Crystal record: Pb2ZrTiO6 (I4/m)

Pb2ZrTiO6 was built from Sr2ZrTiO6 (I4/m; itself made from SrTiO3 by substitution) by replacing Sr by Pb.

Method
PBE: plane-wave DFT (VASP), gave the structure
HSE06: hybrid DFT (our DFT code), at the PBE geometry
PBE+U: plane-wave DFT (our DFT code; an effective U of 4 eV on Ti d (orthogonalised atomic orbitals)), relaxed for itself

Computing times, on virtual CPUs of a shared Intel Xeon (Granite Rapids) server
Method | k-points | One run
PBE (VASP) | 6×6×6 | not given
PBE+U (our DFT code) | 6×6×6 | 1.8 min on 1 CPU
r2SCAN+rVV10 (our DFT code) | 6×6×6 | 48 s on 1 CPU
HSE06 (our DFT code) | 3×3×3 | 73 s on 1 CPU
One run is the wall time to compute the 10-atom cell from scratch, at fixed geometry with those k-points, plus any analysis of its bands, orbitals and charges, which differs between methods.

A machine-learned potential finds that this structure, once disturbed, distorts and gains at least 14 meV per atom. The HSE06 k-mesh misses a band edge, which was reached by a step of 0.29 eV along the PBE bands. Spin-orbit coupling is left out of the properties listed below, though the crystal holds Pb.

Structure
The crystal is tetragonal (I4/m). Its primitive cell in fractional coordinates:
a, b, c = 5.762, 5.762, 5.762 Å; α, β, γ = 120.4°, 120.4°, 89.3°
O 0.7959 0.2807 0.0766
O 0.2807 0.2041 0.4848
O 0.7193 0.7959 0.5152
O 0.2041 0.7193 0.9234
O 0.7572 0.7572 0
O 0.2428 0.2428 0
Ti 0 0 0
Pb 0.75 0.25 0.5
Pb 0.25 0.75 0.5
Zr 0.5 0.5 0

Stability
At 0 K, PBE in our DFT code finds it unstable, with imaginary vibration at the zone centre (down to 91i cm⁻¹).

Properties
Band gap (eV): PBE gives 2.13, HSE06 gives 3.45, PBE+U gives 2.36
Formation energy (eV/atom): PBE gives −2.394
Volume per atom (Å³): PBE gives 13.45, PBE+U gives 13.48
Harmonic-mean electron mass (m_e): PBE+U gives 0.294

In PBE the gap is indirect; the valence edge is mainly O p and Pb s; the conduction edge is mainly Ti d.

Experiment
A sample of this composition has been made, with a cell that fits P4mm (Frantti et al., 2000).